Relaxed structures: RbO3Br

In RbO3Br, a fraction x of the Br atoms was replaced by I. Every composition used one cell of 10 atoms with 2 of these sites, and the atoms and the lattice relaxed.

RbO3Br (R3m), relaxed in PBEsol+D3(BJ) (VASP):
{"group": "R3m", "cell": {"a": 6.057, "c": 7.855}, "sites": [["Br", "3a", 0, 0, 0.4754], ["O", "9b", 0.0422, 0.5211, 0.0523], ["Rb", "3a", 0, 0, 0.0037]]}

RbO3Br (R3m), relaxed in r2SCAN+D4 (our DFT code):
{"group": "R3m", "cell": {"a": 6.172, "c": 8.017}, "sites": [["Br", "3a", 0, 0, 0.4736], ["O", "9b", 0.0503, 0.5252, 0.0538], ["Rb", "3a", 0, 0, 0.0011]]}

Rb2O6IBr (R3m), relaxed in PBEsol+D3(BJ) (VASP):
{"group": "R3m", "cell": {"a": 6.142, "c": 15.466}, "sites": [["Br", "3a", 0, 0, 0.2606], ["I", "3a", 0, 0, 0.7549], ["O", "9b", 0.0301, 0.515, 0.4764], ["O", "9b", 0.0467, 0.5233, 0.9748], ["Rb", "3a", 0, 0, 0.4978], ["Rb", "3a", 0, 0, 0.9974]]}

Rb2O6IBr (R3m), relaxed in r2SCAN+D4 (our DFT code):
{"group": "R3m", "cell": {"a": 6.285, "c": 15.894}, "sites": [["Br", "3a", 0, 0, 0.7378], ["I", "3a", 0, 0, 0.2437], ["O", "9b", 0.1857, 0.3713, 0.8582], ["O", "9b", 0.1946, 0.3892, 0.3597], ["Rb", "3a", 0, 0, 0.0004], ["Rb", "3a", 0, 0, 0.5003]]}

Rb2O6IBr (R3m), relaxed in WC (SIESTA):
{"group": "R3m", "cell": {"a": 6.149, "c": 15.82}, "sites": [["Br", "3a", 0, 0, 0.2614], ["I", "3a", 0, 0, 0.7558], ["O", "9b", 0.0195, 0.5097, 0.4758], ["O", "9b", 0.0412, 0.5206, 0.9744], ["Rb", "3a", 0, 0, 0.4981], ["Rb", "3a", 0, 0, 0.9982]]}

RbO3I (R3m), relaxed in r2SCAN (our DFT code):
{"group": "R3m", "cell": {"a": 6.404, "c": 7.912}, "sites": [["I", "3a", 0, 0, 0.4897], ["O", "9b", 0.0444, 0.5222, 0.0481], ["Rb", "3a", 0, 0, 0.0019]]}

RbO3I (R3m), relaxed in PBEsol (our DFT code):
{"group": "R3m", "cell": {"a": 6.308, "c": 7.829}, "sites": [["I", "3a", 0, 0, 0.4916], ["O", "9b", 0.0379, 0.519, 0.0469], ["Rb", "3a", 0, 0, 0.0035]]}

RbO3I (R3m), relaxed in WC (SIESTA):
{"group": "R3m", "cell": {"a": 6.211, "c": 7.772}, "sites": [["I", "3a", 0, 0, 0.4939], ["O", "9b", 0.0236, 0.5118, 0.0446], ["Rb", "3a", 0, 0, 0.0082]]}
